Relaxed structures: BaInP

The outermost plane of Ba on both faces of a (100) film of BaInP was replaced by Ca or Sr. The film has 12 atoms in its cell. They relaxed, at the in-plane lattice that an earlier step gave it.

A (100) film of BaInP, about 8 Å thick (on the ordered crystal's own axes), relaxed in PBEsol (our DFT code):
12
Lattice="4.9528 0 0 0 9.322 0 0 0 19.1753" pbc="T T F"
Ba 3.715 3.348 6.69
P 3.715 6.259 6.697
In 3.715 8.509 7.685
In 1.238 0.615 7.948
P 1.238 3.041 8.62
Ba 1.238 6.193 8.625
Ba 3.715 1.532 10.55
P 3.715 7.702 10.556
In 3.715 5.276 11.227
In 1.238 3.848 11.49
P 1.238 1.598 12.478
Ba 1.238 8.009 12.485

A (100) film of BaInP, about 8 Å thick (on the ordered crystal's own axes), relaxed in r2SCAN (our DFT code):
12
Lattice="4.9528 0 0 0 9.322 0 0 0 19.1753" pbc="T T F"
Ba 3.715 3.32 6.521
P 3.715 6.272 6.568
In 3.715 8.56 7.342
In 1.238 0.624 7.759
P 1.238 2.999 8.493
Ba 1.238 6.192 8.629
Ba 3.715 1.531 10.546
P 3.715 7.66 10.682
In 3.715 5.285 11.416
In 1.238 3.899 11.834
P 1.238 1.611 12.607
Ba 1.238 7.981 12.655

A (100) film of BaInP, about 8 Å thick (on the ordered crystal's own axes), relaxed in WC (SIESTA):
12
Lattice="4.9528 0 0 0 9.322 0 0 0 19.1753" pbc="T T F"
P 3.715 6.253 6.63
Ba 3.715 3.333 6.704
In 3.715 8.518 7.622
In 1.238 0.611 7.935
P 1.238 3.052 8.645
Ba 1.238 6.198 8.614
P 3.715 7.713 10.531
Ba 3.715 1.537 10.561
In 3.715 5.272 11.24
In 1.238 3.857 11.553
P 1.238 1.592 12.545
Ba 1.238 7.994 12.472

A (100) film of BaInP, about 8 Å thick (on the ordered crystal's own axes), with Ca for the outermost Ba, relaxed in PBEsol (our DFT code):
12
Lattice="4.9528 0 0 0 9.322 0 0 0 18.7949" pbc="T T F"
P 3.715 6.2 6.591
Ca 3.715 3.549 6.939
In 3.715 8.469 7.507
In 1.238 0.562 7.818
P 1.238 3.032 8.298
Ba 1.238 6.154 8.486
Ba 3.715 1.493 10.309
P 3.715 7.693 10.496
In 3.715 5.223 10.977
In 1.238 3.808 11.288
Ca 1.238 8.21 11.856
P 1.238 1.539 12.203

A (100) film of BaInP, about 8 Å thick (on the ordered crystal's own axes), with Ca for the outermost Ba, relaxed in r2SCAN (our DFT code):
12
Lattice="4.9528 0 0 0 9.322 0 0 0 18.7949" pbc="T T F"
P 3.715 6.174 6.483
Ca 3.715 3.48 6.682
In 3.715 8.547 6.84
In 1.238 0.598 7.421
P 1.238 2.992 8.042
Ba 1.238 6.176 8.496
Ba 3.715 1.515 10.299
P 3.715 7.653 10.753
In 3.715 5.259 11.374
In 1.238 3.886 11.955
Ca 1.238 8.141 12.113
P 1.238 1.513 12.312

A (100) film of BaInP, about 8 Å thick (on the ordered crystal's own axes), with Ca for the outermost Ba, relaxed in WC (SIESTA):
12
Lattice="4.9528 0 0 0 9.322 0 0 0 18.7949" pbc="T T F"
P 3.715 6.19 6.53
Ca 3.715 3.546 6.946
In 3.715 8.471 7.471
In 1.238 0.554 7.824
P 1.238 3.044 8.321
Ba 1.238 6.161 8.478
Ba 3.715 1.5 10.317
P 3.715 7.705 10.474
In 3.715 5.215 10.971
In 1.238 3.81 11.324
Ca 1.238 8.207 11.849
P 1.238 1.529 12.265

A (100) film of BaInP, about 8 Å thick (on the ordered crystal's own axes), with Sr for the outermost Ba, relaxed in PBEsol (our DFT code):
12
Lattice="4.9528 0 0 0 9.322 0 0 0 18.7949" pbc="T T F"
P 3.715 6.244 6.508
Sr 3.715 3.428 6.725
In 3.715 8.5 7.439
In 1.238 0.596 7.742
P 1.238 3.026 8.383
Ba 1.238 6.172 8.443
Ba 3.715 1.511 10.351
P 3.715 7.687 10.412
In 3.715 5.257 11.053
In 1.238 3.839 11.356
Sr 1.238 8.089 12.07
P 1.238 1.583 12.287

A (100) film of BaInP, about 8 Å thick (on the ordered crystal's own axes), with Sr for the outermost Ba, relaxed in r2SCAN (our DFT code):
12
Lattice="4.9528 0 0 0 9.322 0 0 0 18.7949" pbc="T T F"
P 3.715 6.226 6.402
Sr 3.715 3.368 6.487
In 3.715 8.587 6.812
In 1.238 0.602 7.474
P 1.238 2.986 8.142
Ba 1.238 6.196 8.452
Ba 3.715 1.535 10.343
P 3.715 7.647 10.652
In 3.715 5.263 11.321
In 1.238 3.926 11.983
Sr 1.238 8.029 12.308
P 1.238 1.565 12.393

A (100) film of BaInP, about 8 Å thick (on the ordered crystal's own axes), with Sr for the outermost Ba, relaxed in WC (SIESTA):
12
Lattice="4.9528 0 0 0 9.322 0 0 0 18.7949" pbc="T T F"
P 3.715 6.234 6.445
Sr 3.715 3.421 6.734
In 3.715 8.505 7.39
In 1.238 0.59 7.738
P 1.238 3.038 8.409
Ba 1.238 6.178 8.436
Ba 3.715 1.517 10.359
P 3.715 7.699 10.386
In 3.715 5.251 11.057
In 1.238 3.844 11.405
Sr 1.238 8.082 12.061
P 1.238 1.573 12.35
